Pt3Ni3GeSi2 (I-4m2)

The starting structure is that of Pt2Si (I4/mmm), with 1/3 of the Si replaced by Ge and 1/2 of the Pt replaced by Ni in one ordered arrangement.

Method
PBEsol: plane-wave DFT (VASP), gave the structure
PET-OMat-S: machine-learned potential, relaxed for itself

Computing times, on virtual CPUs of a shared server
Method | k-points | One run
PBEsol (VASP) | 8×8×8 | 5.9 min on 1 CPU
r2SCAN (VASP) | 8×8×8 | 4.2 min on 8 CPUs
PET-OMat-S | n/a | under 1 s on 1 CPU
One run is the wall time to compute the 9-atom cell from scratch, at fixed geometry with those k-points, plus any analysis of its bands, orbitals and charges, which differs between methods.

The density of states is a broadened average over interpolated bands, and can be 20% or more from the value at the Fermi level itself. The properties listed below are for a state with no moment on Ni.

Structure
The crystal is tetragonal (I-4m2). Its primitive cell in extended XYZ format, in Å:
9
Lattice="-3.776 0 0 0 -3.776 0 -1.888 1.888 8.9611" pbc="T T T"
Si -1.888 -1.888 3.021
Si -3.776 0 5.94
Ni -1.888 0 1.627
Ni -1.888 0 7.334
Ni -1.888 0 4.481
Ge 0 0 0
Pt -3.776 -1.888 1.571
Pt -3.776 -1.888 7.39
Pt -3.776 -1.888 4.481

Properties
Property | Method and value
Formation energy (eV/atom) | PBEsol gives −0.504, PET-OMat-S gives −0.474
Volume per atom (Å³) | PBEsol gives 14.20, PET-OMat-S gives 14.67
Bulk modulus (GPa) | PET-OMat-S gives 173
Density of states at E_F (states/eV per atom) | PBEsol gives 0.32

It has no band gap in PBEsol.

Stability
At 0 K, PET-OMat-S finds no imaginary vibration in a supercell of 36 atoms.